Relaxed structures: SrScSb

In SrScSb, every Sc atom was replaced by Ti, Zr, Lu or Hf. Each began in the structure of SrScSb, and the atoms and the lattice relaxed within its symmetry.

SrScSb (I4/mmm), relaxed in SG4 (VASP):
{"group": "I4/mmm", "cell": {"a": 4.596, "c": 16.696}, "sites": [["Sb", "4e", 0, 0, 0.3801], ["Sc", "4c", 0, 0.5, 0], ["Sr", "4e", 0, 0, 0.1728]]}

SrScSb (I4/mmm), relaxed in HSE06 (our DFT code):
{"group": "I4/mmm", "cell": {"a": 4.65, "c": 16.799}, "sites": [["Sb", "4e", 0, 0, 0.3797], ["Sc", "4c", 0, 0.5, 0], ["Sr", "4e", 0, 0, 0.1717]]}

SrTiSb (I4/mmm), relaxed in PBEsol (our DFT code):
{"group": "I4/mmm", "cell": {"a": 4.297, "c": 17.38}, "sites": [["Sb", "4e", 0, 0, 0.3908], ["Sr", "4e", 0, 0, 0.1702], ["Ti", "4c", 0, 0.5, 0]]}

SrZrSb (I4/mmm), relaxed in HSE06 (our DFT code):
{"group": "I4/mmm", "cell": {"a": 4.483, "c": 17.734}, "sites": [["Sb", "4e", 0, 0, 0.3824], ["Sr", "4e", 0, 0, 0.1721], ["Zr", "4c", 0, 0.5, 0]]}

SrLuSb (I4/mmm), relaxed in PBEsol (our DFT code):
{"group": "I4/mmm", "cell": {"a": 4.677, "c": 16.905}, "sites": [["Lu", "4c", 0, 0.5, 0], ["Sb", "4e", 0, 0, 0.3756], ["Sr", "4e", 0, 0, 0.1737]]}

SrLuSb (I4/mmm), relaxed in HSE06 (our DFT code):
{"group": "I4/mmm", "cell": {"a": 4.765, "c": 17.064}, "sites": [["Lu", "4c", 0, 0.5, 0], ["Sb", "4e", 0, 0, 0.3757], ["Sr", "4e", 0, 0, 0.1737]]}

SrHfSb (I4/mmm), relaxed in SG4 (VASP):
{"group": "I4/mmm", "cell": {"a": 4.391, "c": 17.676}, "sites": [["Hf", "4c", 0, 0.5, 0], ["Sb", "4e", 0, 0, 0.3841], ["Sr", "4e", 0, 0, 0.1731]]}

SrHfSb (I4/mmm), relaxed in HSE06 (our DFT code):
{"group": "I4/mmm", "cell": {"a": 4.451, "c": 17.832}, "sites": [["Hf", "4c", 0, 0.5, 0], ["Sb", "4e", 0, 0, 0.3846], ["Sr", "4e", 0, 0, 0.1715]]}

SrTiSb (I4/mmm), held on the lattice of SrScSb, spin-polarized, relaxed in r2SCAN (our DFT code):
{"group": "I4/mmm", "cell": {"a": 4.654, "c": 16.815}, "sites": [["Sb", "4e", 0, 0, 0.3846], ["Sr", "4e", 0, 0, 0.164], ["Ti", "4c", 0, 0.5, 0]]}

SrTiSb (I4/mmm), held on the lattice of SrScSb, spin-polarized, relaxed in PBEsol (our DFT code):
{"group": "I4/mmm", "cell": {"a": 4.588, "c": 16.657}, "sites": [["Sb", "4e", 0, 0, 0.3875], ["Sr", "4e", 0, 0, 0.1654], ["Ti", "4c", 0, 0.5, 0]]}

SrTiSb (I4/mmm), held on the lattice of SrScSb, spin-polarized, relaxed in HSE06 (our DFT code):
{"group": "I4/mmm", "cell": {"a": 4.651, "c": 16.795}, "sites": [["Sb", "4e", 0, 0, 0.3847], ["Sr", "4e", 0, 0, 0.1647], ["Ti", "4c", 0, 0.5, 0]]}
